Relaxed structures: NbO2

Hydrostatic pressure was applied to NbO2. The atoms and the lattice relaxed at each pressure.

NbO2 (I41/amd), unstable to distortion according to a learned potential, relaxed in PBE (Quantum ESPRESSO):
{"group": "I4_1/amd", "origin": 2, "cell": {"a": 4.037, "c": 8.863}, "sites": [["Nb", "4a", 0, 0.25, 0.875], ["O", "8e", 0, 0.25, 0.1188]]}

NbO2 (I41/amd), at 3 GPa, relaxed in PBE (Quantum ESPRESSO):
{"group": "I4_1/amd", "origin": 2, "cell": {"a": 4.022, "c": 8.775}, "sites": [["Nb", "4a", 0, 0.25, 0.875], ["O", "8e", 0, 0.25, 0.1204]]}

NbO2 (I41/amd), at 6 GPa, relaxed in PBE (Quantum ESPRESSO):
{"group": "I4_1/amd", "origin": 2, "cell": {"a": 4.009, "c": 8.695}, "sites": [["Nb", "4a", 0, 0.25, 0.875], ["O", "8e", 0, 0.25, 0.1219]]}

NbO2 (I41/amd), at 9 GPa, relaxed in PBE (Quantum ESPRESSO):
{"group": "I4_1/amd", "origin": 2, "cell": {"a": 3.996, "c": 8.619}, "sites": [["Nb", "4a", 0, 0.25, 0.875], ["O", "8e", 0, 0.25, 0.1232]]}
